Crystal record: Al9NiPt5 (R3)

This crystal was modelled from Al3Ni2 (P-3m1) by replacing 83.3% of the Ni by Pt in an ordered pattern.

r2SCAN: meta-GGA DFT (our DFT code), gave the structure
PBEsol: plane-wave DFT (our DFT code), relaxed for itself
MACE-MPA-0: machine-learned potential, relaxed for itself

Computing times, on virtual CPUs of a shared AMD EPYC server
Method | k-points | One run
r2SCAN (our DFT code) | 6×6×6 | 2.5 min on 1 CPU
PBEsol (our DFT code) | 6×6×6 | 1.8 min on 1 CPU
r2SCAN (our DFT code, second run) | 6×6×6 | 3.3 min on 2 CPUs
HSE06 (our DFT code) | 6×6×6 | 1.9 min on 8 CPUs
HSE12 (our DFT code) | 6×6×6 | 2.5 min on 8 CPUs
MACE-MPA-0 | n/a | under 1 s on 1 CPU
PBEsol+DMFT (w2dynamics) | 6×6×6 | not given
One run is the wall time to compute the 15-atom cell from scratch, at fixed geometry with those k-points, plus any analysis of its bands, orbitals and charges, which differs between methods. DMFT's k-points and times are for primitive cells, which can have fewer atoms, and one run covers its bands and all the iterations of its loop.

The properties listed below are for a state with no moment on Ni. The density of states is a broadened average over interpolated bands, and can be 20% or more from the value at the Fermi level itself.

Property | Method and value
Formation energy (eV/atom) | r2SCAN gives −1.002, PBEsol gives −0.922, MACE-MPA-0 gives −0.918
Volume per atom (Å³) | r2SCAN gives 15.58, PBEsol gives 15.52, MACE-MPA-0 gives 15.82
Bulk modulus (GPa) | PBEsol gives 161, MACE-MPA-0 gives 158
Density of states within 0.4 eV of E_F (states/eV per atom) | r2SCAN gives 0.19, PBEsol gives 0.21
Shear modulus (GPa) | PBEsol gives 81, MACE-MPA-0 gives 74
Debye temperature from elasticity (K) | PBEsol gives 397, MACE-MPA-0 gives 380

It has no band gap in r2SCAN. It has none in HSE06 or HSE12 either. GAM in the program VASP disagrees on the formation energy, giving −0.475 eV/atom. Dynamical mean-field theory (PBEsol+DMFT in w2dynamics; U = 8.5 eV and J = 0.93 eV on Ni d) describes the paramagnet at 600 K. Such results depend on U and J. The paramagnet is a Fermi liquid. It has a mass enhancement of 1.0 and no large unscreened d moment.

At 0 K, PBEsol finds no imaginary vibration at the zone centre. Its r2SCAN energy of mixing from Al3Ni2 and Al3Pt2 in the P-3m1 structure is +10 meV/atom.

Trigonal, R3 (No. 146, hexagonal axes), with a = 7.248 Å, c = 15.407 Å
Al 9b (0.0006, 0.3285, 0.3312), 9b (0.3264, 0.3263, 0.2165), 3a (0, 0, 0.4491), 3a (0, 0, 0.7842), 3a (0, 0, 0.1224)
Pt 9b (0.3319, 0.3339, 0.0543), 3a (0, 0, 0.6107), 3a (0, 0, 0.9447)
Ni 3a (0, 0, 0.2829)